Relaxed structures: SbI3

Biaxial strain was applied to SbI3 in the (0001) plane. Positive strain is tensile. The atoms and the rest of the lattice relaxed, so that the only stress is the imposed one.

SbI3 (R-3), relaxed in PBE+D3 (SIESTA):
{"group": "R-3", "cell": {"a": 7.405, "c": 20.273}, "sites": [["I", "18f", 0.0018, 0.6704, 0.412], ["Sb", "6c", 0, 0, 0.1671]]}

SbI3 (R-3), +1% biaxial strain in the (0001) plane, relaxed in PBE+D3(BJ) (VASP):
{"group": "R-3", "cell": {"a": 7.461, "c": 20.345}, "sites": [["I", "18f", 0.0019, 0.3304, 0.7467], ["Sb", "6c", 0, 0, 0.1671]]}

SbI3 (R-3), +1% biaxial strain in the (0001) plane, relaxed in PBE+D3 (SIESTA):
{"group": "R-3", "cell": {"a": 7.479, "c": 20.113}, "sites": [["I", "18f", 0.0002, 0.6644, 0.9212], ["Sb", "6c", 0, 0, 0.1669]]}

SbI3 (R-3), +2% biaxial strain in the (0001) plane, relaxed in PBE+D3(BJ) (VASP):
{"group": "R-3", "cell": {"a": 7.535, "c": 20.219}, "sites": [["I", "18f", 0.0038, 0.3412, 0.4135], ["Sb", "6c", 0, 0, 0.1673]]}

SbI3 (R-3), +2% biaxial strain in the (0001) plane, relaxed in PBE+D3 (SIESTA):
{"group": "R-3", "cell": {"a": 7.553, "c": 19.95}, "sites": [["I", "18f", 0.0007, 0.3308, 0.2545], ["Sb", "6c", 0, 0, 0.167]]}

SbI3 (R-3), +3% biaxial strain in the (0001) plane, relaxed in PBE+D3(BJ) (VASP):
{"group": "R-3", "cell": {"a": 7.608, "c": 20.092}, "sites": [["I", "18f", 0.0048, 0.3443, 0.4135], ["Sb", "6c", 0, 0, 0.1674]]}

SbI3 (R-3), +3% biaxial strain in the (0001) plane, relaxed in PBE+D3 (SIESTA):
{"group": "R-3", "cell": {"a": 7.627, "c": 19.783}, "sites": [["I", "18f", 0.0008, 0.3293, 0.7456], ["Sb", "6c", 0, 0, 0.167]]}

SbI3 (R-3), +3% biaxial strain in the (0001) plane, other dimensions held, relaxed in PBE+D3(BJ) (VASP):
{"group": "R-3", "cell": {"a": 7.608, "c": 20.472}, "sites": [["I", "18f", 0.0042, 0.3459, 0.4145], ["Sb", "6c", 0, 0, 0.1675]]}

SbI3 (R-3), +3% biaxial strain in the (0001) plane, other dimensions held, relaxed in PBE+D3 (SIESTA):
{"group": "R-3", "cell": {"a": 7.627, "c": 20.276}, "sites": [["I", "18f", 0.0035, 0.3408, 0.4133], ["Sb", "6c", 0, 0, 0.1671]]}
